Crystal record: MgBeZn2S4 (I-42m)

MgBeZn2S4 was built from MgBeZn2O4 (I-42m) by replacing O by S.

Method
The geometry is from PBEsol (VASP, 520 eV cutoff) under symmetry constraints. Values from the hybrid HSE06 (VASP), the machine-learned potential MACE-MPA-0 and r2SCAN (VASP) follow a separate relaxation.

Computing times, on virtual CPUs of a shared AMD EPYC server
Method | k-points | One run
PBEsol (VASP) | 6×6×6 | 2.1 min on 1 CPU
r2SCAN (VASP) | 6×6×6 | 2.7 min on 6 CPUs
N12-SX (VASP) | 3×3×3 | 5 min on 16 CPUs
HSE06 (VASP) | 3×3×3 | 2.3 min on 16 CPUs
MACE-MPA-0 | n/a | under 1 s on 1 CPU
One run is the wall time to compute the 8-atom cell from scratch, at fixed geometry with those k-points, plus any analysis of its bands, orbitals and charges, which differs between methods. Semilocal runs correct the energies, forces and stresses of N12-SX (VASP) and HSE06 (VASP) for a coarse k-mesh, and a single run's time leaves them out.

The formation energy's elemental references include the S8 molecule. The HSE06 k-mesh is coarse, which can put its gap about 0.05 eV off.

Structure
The crystal is tetragonal (I-42m). Its primitive cell in POSCAR format:
MgBeZn2S4
1.0
-2.6787 2.6787 5.1737
2.6787 -2.6787 5.1737
2.6787 2.6787 -5.1737
Be S Mg Zn
1 4 1 2
Direct
0.5 0.5 0
0.1545 0.6035 0
0.3965 0.3965 0.551
0.6035 0.1545 0
0.8455 0.8455 0.449
0 0 0
0.25 0.75 0.5
0.75 0.25 0.5

Mg has 4 S at 2.43 Å; Be has 4 S at 2.11 Å; Zn has 4 S at 2.33 Å.

Stability
At 0 K, PBEsol finds no imaginary vibration at the zone centre.

Properties
Band gap (eV): PBEsol gives 2.92, HSE06 gives 4.15, r2SCAN gives 3.59
Formation energy (eV/atom): PBEsol gives −1.018, HSE06 gives −1.131, MACE-MPA-0 gives −1.010, r2SCAN gives −1.191
Volume per atom (Å³): PBEsol gives 18.56, HSE06 gives 18.95, MACE-MPA-0 gives 19.19, r2SCAN gives 18.83
Mean static permittivity: PBEsol gives 8.2
Bulk modulus (GPa): PBEsol gives 77, MACE-MPA-0 gives 71
Harmonic-mean electron mass (m_e): PBEsol gives 0.236, HSE06 gives 0.253, r2SCAN gives 0.268

In PBEsol the gap is direct; the valence edge is mainly S p; the conduction edge is mainly S s and Zn s.